Trigonal Nb4TiN5 from first principles

This crystal was derived from Nb4CrN5 (R-3m; itself made from NbN by substitution) by replacing Cr by W, then replacing W by Ti.

How was it computed?
Our DFT code relaxed the cell in PBEsol, with our DFT code's soft PAW datasets, plane waves to 420 eV, Gaussian smearing of 0.1 eV. A copy was also relaxed with the machine-learned potential MACE-MPA-0.

Computing times, on virtual CPUs of a shared Intel Xeon (Granite Rapids) server
Method | k-points | One run
PBEsol (our DFT code) | 11×11×11 | 1.9 min on 1 CPU
r2SCAN (VASP) | 11×11×11 | not given
MACE-MPA-0 | n/a | under 1 s on 1 CPU
One run is the wall time to compute the 10-atom cell from scratch, at fixed geometry with those k-points, plus any analysis of its bands, orbitals and charges, which differs between methods.

A machine-learned potential finds that this structure, once disturbed, distorts and gains at least 51 meV per atom. The density of states is a broadened average over interpolated bands, and can be 20% or more from the value at the Fermi level itself.

Where are the atoms?
The crystal is trigonal (R-3m). Its primitive cell in POSCAR format:
Nb4TiN5
1.0
-3.0552 0 0
1.5276 -2.6459 0
1.5276 0.882 12.7023
N Ti Nb
5 1 4
Direct
0.1985 0.5993 0.7978
0.395 0.1975 0.5925
0.605 0.8025 0.4075
0.8015 0.4007 0.2022
0 0 0
0 0.5 0.5
0.7964 0.8982 0.6947
0.2036 0.1018 0.3053
0.4007 0.7003 0.101
0.5993 0.2997 0.899

What does the calculation predict?
Property | PBEsol | MACE-MPA-0
Formation energy (eV/atom) | −1.319 | −1.114
Volume per atom (Å³) | 10.27 | 10.68
Bulk modulus (GPa) | 326 | 314
Density of states at E_F (states/eV per atom) | 0.47 | n/a
Shear modulus (GPa) | 150 | 96
Highest phonon at Γ (cm⁻¹) | 570 | 523

It has no band gap in PBEsol, and the states at the Fermi level are mainly Nb d.

What is known of its stability?
At 0 K, PBEsol finds no imaginary vibration at the zone centre, though MACE-MPA-0 finds it unstable, with imaginary vibration in a supercell of 40 atoms (down to 121i cm⁻¹).